Relaxed structures: CaBi2HfO6

In CaBi2HfO6, every Ca atom was replaced by Sn, Ba or Pb. Each began in the structure of CaBi2HfO6, and the atoms and the lattice relaxed within its symmetry.

CaBi2HfO6 (R3), relaxed in PBEsol (VASP):
{"group": "R3", "cell": {"a": 5.862, "c": 14.749}, "sites": [["Bi", "3a", 0, 0, 0.2189], ["Bi", "3a", 0, 0, 0.7177], ["Ca", "3a", 0, 0, 0.9993], ["Hf", "3a", 0, 0, 0.5047], ["O", "9b", 0.0085, 0.4069, 0.7772], ["O", "9b", 0.023, 0.7456, 0.6054]]}

CaBi2HfO6 (R3), relaxed in HSE06 (VASP):
{"group": "R3", "cell": {"a": 5.907, "c": 14.964}, "sites": [["Bi", "3a", 0, 0, 0.2132], ["Bi", "3a", 0, 0, 0.7107], ["Ca", "3a", 0, 0, 0.9988], ["Hf", "3a", 0, 0, 0.5052], ["O", "9b", 0.0117, 0.4225, 0.7802], ["O", "9b", 0.0303, 0.7545, 0.6066]]}

CaBi2HfO6 (R3), relaxed in AM05 (SIESTA):
{"group": "R3", "cell": {"a": 5.882, "c": 14.902}, "sites": [["Bi", "3a", 0, 0, 0.2813], ["Bi", "3a", 0, 0, 0.7801], ["Ca", "3a", 0, 0, 0.9999], ["Hf", "3a", 0, 0, 0.4949], ["O", "9b", 0.0717, 0.3397, 0.5564], ["O", "9b", 0.0791, 0.6924, 0.0621]]}

SnBi2HfO6 (R3), relaxed in PBEsol (VASP):
{"group": "R3", "cell": {"a": 5.993, "c": 14.352}, "sites": [["Bi", "3a", 0, 0, 0.2763], ["Bi", "3a", 0, 0, 0.7798], ["Hf", "3a", 0, 0, 0.4965], ["O", "9b", 0.0131, 0.7517, 0.391], ["O", "9b", 0.0765, 0.3397, 0.5583], ["Sn", "3a", 0, 0, 0.011]]}

SnBi2HfO6 (R3), relaxed in HSE06 (VASP):
{"group": "R3", "cell": {"a": 6.017, "c": 14.573}, "sites": [["Bi", "3a", 0, 0, 0.2826], ["Bi", "3a", 0, 0, 0.7831], ["Hf", "3a", 0, 0, 0.4962], ["O", "9b", 0.0128, 0.7537, 0.3906], ["O", "9b", 0.0872, 0.3418, 0.5564], ["Sn", "3a", 0, 0, 0.0087]]}

SnBi2HfO6 (R3), relaxed in AM05 (SIESTA):
{"group": "R3", "cell": {"a": 5.983, "c": 15.093}, "sites": [["Bi", "3a", 0, 0, 0.2155], ["Bi", "3a", 0, 0, 0.7196], ["Hf", "3a", 0, 0, 0.5057], ["O", "9b", 0.0587, 0.3352, 0.113], ["O", "9b", 0.0741, 0.6702, 0.2723], ["Sn", "3a", 0, 0, 0.9914]]}

BaBi2HfO6 (R3), relaxed in r2SCAN (VASP):
{"group": "R3", "cell": {"a": 6.069, "c": 15.271}, "sites": [["Ba", "3a", 0, 0, 0.9805], ["Bi", "3a", 0, 0, 0.2112], ["Bi", "3a", 0, 0, 0.7163], ["Hf", "3a", 0, 0, 0.5067], ["O", "9b", 0.0552, 0.3421, 0.1161], ["O", "9b", 0.104, 0.7109, 0.2751]]}

BaBi2HfO6 (R3), relaxed in AM05 (SIESTA):
{"group": "R3", "cell": {"a": 6.053, "c": 15.529}, "sites": [["Ba", "3a", 0, 0, 0.983], ["Bi", "3a", 0, 0, 0.2112], ["Bi", "3a", 0, 0, 0.7182], ["Hf", "3a", 0, 0, 0.508], ["O", "9b", 0.0473, 0.3458, 0.1165], ["O", "9b", 0.0994, 0.7081, 0.2729]]}

PbBi2HfO6 (R3), relaxed in AM05 (SIESTA):
{"group": "R3", "cell": {"a": 5.995, "c": 15.378}, "sites": [["Bi", "3a", 0, 0, 0.2821], ["Bi", "3a", 0, 0, 0.7866], ["Hf", "3a", 0, 0, 0.4935], ["O", "9b", 0.0062, 0.3859, 0.2184], ["O", "9b", 0.0149, 0.7476, 0.395], ["Pb", "3a", 0, 0, 0.0091]]}

PbBi2HfO6 (R3), held on the lattice of CaBi2HfO6, relaxed in r2SCAN (VASP):
{"group": "R3", "cell": {"a": 5.903, "c": 14.816}, "sites": [["Bi", "3a", 0, 0, 0.2169], ["Bi", "3a", 0, 0, 0.7215], ["Hf", "3a", 0, 0, 0.5049], ["O", "9b", 0.0619, 0.3337, 0.1108], ["O", "9b", 0.09, 0.6915, 0.2751], ["Pb", "3a", 0, 0, 0.9874]]}

PbBi2HfO6 (R3), held on the lattice of CaBi2HfO6, relaxed in PBEsol (VASP):
{"group": "R3", "cell": {"a": 5.862, "c": 14.749}, "sites": [["Bi", "3a", 0, 0, 0.2768], ["Bi", "3a", 0, 0, 0.783], ["Hf", "3a", 0, 0, 0.4948], ["O", "9b", 0.0002, 0.3913, 0.2229], ["O", "9b", 0.0245, 0.7551, 0.392], ["Pb", "3a", 0, 0, 0.0125]]}

PbBi2HfO6 (R3), held on the lattice of CaBi2HfO6, relaxed in HSE06 (VASP):
{"group": "R3", "cell": {"a": 5.91, "c": 14.977}, "sites": [["Bi", "3a", 0, 0, 0.2143], ["Bi", "3a", 0, 0, 0.7174], ["Hf", "3a", 0, 0, 0.5055], ["O", "9b", 0.0604, 0.3334, 0.1129], ["O", "9b", 0.0877, 0.6889, 0.2746], ["Pb", "3a", 0, 0, 0.9889]]}

PbBi2HfO6 (R3), held on the lattice of CaBi2HfO6, relaxed in AM05 (SIESTA):
{"group": "R3", "cell": {"a": 5.881, "c": 14.902}, "sites": [["Bi", "3a", 0, 0, 0.2169], ["Bi", "3a", 0, 0, 0.7235], ["Hf", "3a", 0, 0, 0.5055], ["O", "9b", 0.0556, 0.3355, 0.1114], ["O", "9b", 0.0852, 0.6866, 0.2733], ["Pb", "3a", 0, 0, 0.9885]]}
